Relaxed structures: Ga2BP3

One point defect at a time was put into Ga2BP3: B-on-Ga antisite (site 1 of 2); B interstitial. The perfect cell has 36 atoms. Its lattice was held, and the atoms relaxed.

A neutral B-on-Ga antisite (site 1 of 2) in Ga2BP3 (Cc), 36-atom cell, relaxed in LDA:
36
Lattice="7.6505 -2.4849 -0.0197 0.0197 2.4849 -7.6505 0.0352 10.0455 0.0352" pbc="T T T"
Ga 5.117 2.464 -7.624
Ga 2.557 4.981 -7.616
B 7.599 5.035 -7.593
P 6.403 6.318 -6.627
P 4.056 8.658 -6.545
P 6.672 1.217 -6.404
P 1.064 6.286 -6.365
P 1.299 11.502 -6.353
P 3.683 3.587 -6.161
B 0.1 4.951 -5.228
Ga 5.083 0.017 -5.096
B 2.415 2.508 -5.106
Ga 5.172 5.021 -5.123
Ga 2.653 7.51 -5.096
Ga 7.64 7.586 -5.088
P 6.61 3.586 -4.053
P 1.294 3.777 -4.087
P 3.486 1.285 -3.848
P 1.449 8.892 -3.691
P 4.06 6.387 -3.601
P 6.235 8.686 -3.594
Ga 5.125 2.513 -2.625
B 2.576 10.036 -2.558
Ga 0.062 2.488 -2.538
Ga 2.549 5.018 -2.513
Ga 7.631 5.049 -2.516
B 5.117 7.585 -2.411
P 3.85 8.841 -1.511
P 1.336 0.993 -1.301
P 6.515 1.385 -1.132
P 4.031 3.9 -1.136
P 1.109 6.125 -1.066
P 6.305 6.456 -1.133
B 5.228 5.104 -0.058
B 0.05 0.011 -0.001
Ga 2.573 7.573 -0.024

A neutral B interstitial in Ga2BP3 (Cc), 36-atom cell, relaxed in LDA:
37
Lattice="7.6505 -2.4849 -0.0197 0.0197 2.4849 -7.6505 0.0352 10.0455 0.0352" pbc="T T T"
Ga 5.049 2.44 -7.595
B 7.546 5.004 -7.56
Ga 2.561 5.057 -7.558
B 5.25 7.508 -7.638
Ga 2.63 10.037 -7.627
Ga 0.161 2.524 -7.537
P 6.398 6.285 -6.565
P 4.107 8.659 -6.519
P 0.958 6.285 -6.37
P 6.501 1.303 -6.153
P 3.678 3.63 -6.125
P 1.547 11.389 -6.106
Ga 2.484 7.59 -5.232
B 0.043 5.017 -5.149
Ga 7.676 7.542 -5.078
B 2.512 2.54 -4.982
Ga 5.166 5.041 -5.046
Ga 5.047 10.004 -4.896
P 1.283 3.818 -4.077
P 6.601 3.624 -3.944
P 3.758 6.399 -3.776
P 3.531 1.336 -3.75
P 1.436 8.919 -3.637
P 6.356 8.612 -3.511
B 2.445 0.156 -2.603
B 4.387 7.741 -2.635
Ga 5.136 2.518 -2.534
Ga 0.036 2.633 -2.546
Ga 2.523 4.969 -2.462
Ga 0.151 7.409 -2.461
B 5.845 7.379 -2.192
P 3.606 9.006 -1.517
P 1.401 1.237 -1.399
P 6.459 1.368 -1.074
P 4.039 3.912 -1.088
P 1.162 6.04 -0.96
P 6.484 6.122 -1.026
